Relaxed structures: PbZn5S6

In PbZn5S6, every S atom was replaced by Se or Te. Each began in the structure of PbZn5S6, and the atoms and the lattice relaxed within its symmetry.

PbZn5S6 (P3m1), unstable to distortion according to a learned potential, relaxed in r2SCAN (VASP):
{"group": "P3m1", "cell": {"a": 3.849, "c": 20.11}, "sites": [["Pb", "1b", "1/3", "2/3", 0.6698], ["S", "1a", 0, 0, 0.1312], ["S", "1a", 0, 0, 0.5913], ["S", "1b", "1/3", "2/3", 0.2848], ["S", "1b", "1/3", "2/3", 0.8229], ["S", "1c", "2/3", "1/3", 0.4385], ["S", "1c", "2/3", "1/3", 0.9778], ["Zn", "1a", 0, 0, 0.0131], ["Zn", "1a", 0, 0, 0.4735], ["Zn", "1b", "1/3", "2/3", 0.1668], ["Zn", "1c", "2/3", "1/3", 0.3204], ["Zn", "1c", "2/3", "1/3", 0.86]]}

PbZn5Se6 (P3m1), unstable to distortion according to a learned potential, relaxed in r2SCAN (VASP):
{"group": "P3m1", "cell": {"a": 4.04, "c": 21.106}, "sites": [["Pb", "1b", "1/3", "2/3", 0.6698], ["Se", "1a", 0, 0, 0.1308], ["Se", "1a", 0, 0, 0.5927], ["Se", "1b", "1/3", "2/3", 0.285], ["Se", "1b", "1/3", "2/3", 0.8209], ["Se", "1c", "2/3", "1/3", 0.4393], ["Se", "1c", "2/3", "1/3", 0.9768], ["Zn", "1a", 0, 0, 0.0127], ["Zn", "1a", 0, 0, 0.4746], ["Zn", "1b", "1/3", "2/3", 0.167], ["Zn", "1c", "2/3", "1/3", 0.3212], ["Zn", "1c", "2/3", "1/3", 0.8591]]}

PbZn5Se6 (P3m1), unstable to distortion according to a learned potential, relaxed in PBEsol (GPAW):
{"group": "P3m1", "cell": {"a": 4.016, "c": 20.954}, "sites": [["Pb", "1b", "1/3", "2/3", 0.6706], ["Se", "1a", 0, 0, 0.1305], ["Se", "1a", 0, 0, 0.5932], ["Se", "1b", "1/3", "2/3", 0.285], ["Se", "1b", "1/3", "2/3", 0.8202], ["Se", "1c", "2/3", "1/3", 0.4396], ["Se", "1c", "2/3", "1/3", 0.9762], ["Zn", "1a", 0, 0, 0.0125], ["Zn", "1a", 0, 0, 0.4753], ["Zn", "1b", "1/3", "2/3", 0.167], ["Zn", "1c", "2/3", "1/3", 0.3215], ["Zn", "1c", "2/3", "1/3", 0.8585]]}

PbZn5Te6 (P3m1), unstable to distortion according to a learned potential, relaxed in PBEsol (GPAW):
{"group": "P3m1", "cell": {"a": 4.309, "c": 22.484}, "sites": [["Pb", "1b", "1/3", "2/3", 0.6706], ["Te", "1a", 0, 0, 0.13], ["Te", "1a", 0, 0, 0.5946], ["Te", "1b", "1/3", "2/3", 0.2851], ["Te", "1b", "1/3", "2/3", 0.8186], ["Te", "1c", "2/3", "1/3", 0.4404], ["Te", "1c", "2/3", "1/3", 0.975], ["Zn", "1a", 0, 0, 0.012], ["Zn", "1a", 0, 0, 0.4767], ["Zn", "1b", "1/3", "2/3", 0.1672], ["Zn", "1c", "2/3", "1/3", 0.3224], ["Zn", "1c", "2/3", "1/3", 0.8574]]}

PbZn5Se6 (P3m1), held on the lattice of PbZn5S6, relaxed in r2SCAN (VASP):
{"group": "P3m1", "cell": {"a": 3.849, "c": 20.11}, "sites": [["Pb", "1b", "1/3", "2/3", 0.674], ["Se", "1a", 0, 0, 0.13], ["Se", "1a", 0, 0, 0.5924], ["Se", "1b", "1/3", "2/3", 0.2844], ["Se", "1b", "1/3", "2/3", 0.8197], ["Se", "1c", "2/3", "1/3", 0.4391], ["Se", "1c", "2/3", "1/3", 0.9757], ["Zn", "1a", 0, 0, 0.0125], ["Zn", "1a", 0, 0, 0.4754], ["Zn", "1b", "1/3", "2/3", 0.1669], ["Zn", "1c", "2/3", "1/3", 0.3216], ["Zn", "1c", "2/3", "1/3", 0.8584]]}

PbZn5Se6 (P3m1), held on the lattice of PbZn5S6, relaxed in PBEsol (GPAW):
{"group": "P3m1", "cell": {"a": 3.824, "c": 19.964}, "sites": [["Pb", "1b", "1/3", "2/3", 0.6747], ["Se", "1a", 0, 0, 0.1298], ["Se", "1a", 0, 0, 0.5927], ["Se", "1b", "1/3", "2/3", 0.2844], ["Se", "1b", "1/3", "2/3", 0.8193], ["Se", "1c", "2/3", "1/3", 0.4393], ["Se", "1c", "2/3", "1/3", 0.9753], ["Zn", "1a", 0, 0, 0.0122], ["Zn", "1a", 0, 0, 0.4756], ["Zn", "1b", "1/3", "2/3", 0.1669], ["Zn", "1c", "2/3", "1/3", 0.3217], ["Zn", "1c", "2/3", "1/3", 0.858]]}
